Relaxed structures: Ir4Ni

In Ir4Ni, a fraction x of the Ni atoms was replaced by Co. Every composition used one cell of 15 atoms with 3 of these sites, and the atoms and the lattice relaxed.

Ir4Ni (I4/m), relaxed in PBEsol (VASP):
{"group": "I4/m", "cell": {"a": 5.971, "c": 3.768}, "sites": [["Ir", "8h", 0.1015, 0.2985, 0.5], ["Ni", "2a", 0, 0, 0]]}

Ir12CoNi2 (I4/m), spin-polarized, relaxed in PBEsol (VASP):
{"group": "I4/m", "cell": {"a": 5.968, "c": 11.305}, "sites": [["Co", "2a", 0, 0, 0], ["Ir", "8h", 0.1015, 0.7006, 0.5], ["Ir", "16i", 0.1015, 0.7025, 0.1661], ["Ni", "4e", 0, 0, "1/3"]]}

Ir4Co (I4/m), spin-polarized, relaxed in r2SCAN (VASP):
{"group": "I4/m", "cell": {"a": 6.002, "c": 3.809}, "sites": [["Co", "2a", 0, 0, 0], ["Ir", "8h", 0.1033, 0.2988, 0.5]]}
